Cubic Rb2NaFeBr6 from first principles

Rb2NaFeBr6 was derived from Cs2NaFeBr6 (Fm-3m) by replacing Cs by Rb.

Method
Structure relaxed by PBEsol in the program VASP. Relaxed separately: the hybrid HSE06 (VASP) and the machine-learned potential PET-OMat-S.

Computing times, on virtual CPUs of a shared Intel Xeon server
Method | k-points | One run
PBEsol (VASP) | 4×4×4 | not given
r2SCAN (Quantum ESPRESSO) | 4×4×4 | 11 min on 12 CPUs
mBEEF (VASP) | 4×4×4 | not given
M06-SX (VASP) | 2×2×2 | not given
HSE06 (VASP) | 2×2×2 | not given
PET-OMat-S | n/a | 1.6 s on 1 CPU
One run is the wall time to compute the 10-atom cell from scratch, at fixed geometry with those k-points, plus any analysis of its bands, orbitals and charges, which differs between methods. Semilocal runs correct the energies, forces and stresses of M06-SX (VASP) and HSE06 (VASP) for a coarse k-mesh, and a single run's time leaves them out.

The formation energy's elemental references include the Br2 molecule. The HSE06 k-mesh is coarse, which can put its gap about 0.05 eV off. Bulk Rb2NaFeBr6 was computed with parallel spins. At its relaxed geometry under PBEsol, one antiparallel start ends about 25 meV per magnetic atom lower, so the moment, gap and stability given are not the ground state's.

Structure
data_Rb2NaFeBr6
_symmetry_space_group_name_H-M 'Fm-3m'
_symmetry_Int_Tables_number 225
_cell_length_a 10.723
_cell_length_b 10.723
_cell_length_c 10.723
_cell_angle_alpha 90
_cell_angle_beta 90
_cell_angle_gamma 90
loop_
_atom_site_label
_atom_site_fract_x
_atom_site_fract_y
_atom_site_fract_z
Na1 0 0 0
Fe1 0 0 0.5
Br1 0 0 0.2648
Rb1 0.25 0.25 0.25

Properties
Band gap (eV): PBEsol gives 0.33, HSE06 gives 2.19
Formation energy (eV/atom): PBEsol gives −1.300, HSE06 gives −1.471, PET-OMat-S gives −1.324
Spin moment per atom (μB): PBEsol gives 0.50, HSE06 gives 0.50
Volume per atom (Å³): PBEsol gives 30.82, HSE06 gives 32.31, PET-OMat-S gives 33.13

In PBEsol the valence edge is mainly Br p and Fe d; the conduction edge is mainly Fe d. In Quantum ESPRESSO, PBEsol gives a band gap of 0.43 eV. The hybrid M06-SX in the program VASP disagrees on the band gap, giving 2.78 eV. PBEsol in the program GPAW has no result, as it failed a test of convergence. LDA in the program GPAW has no result, as it failed a test of convergence.

Stability
At 0 K, PBEsol finds it unstable in this magnetic order.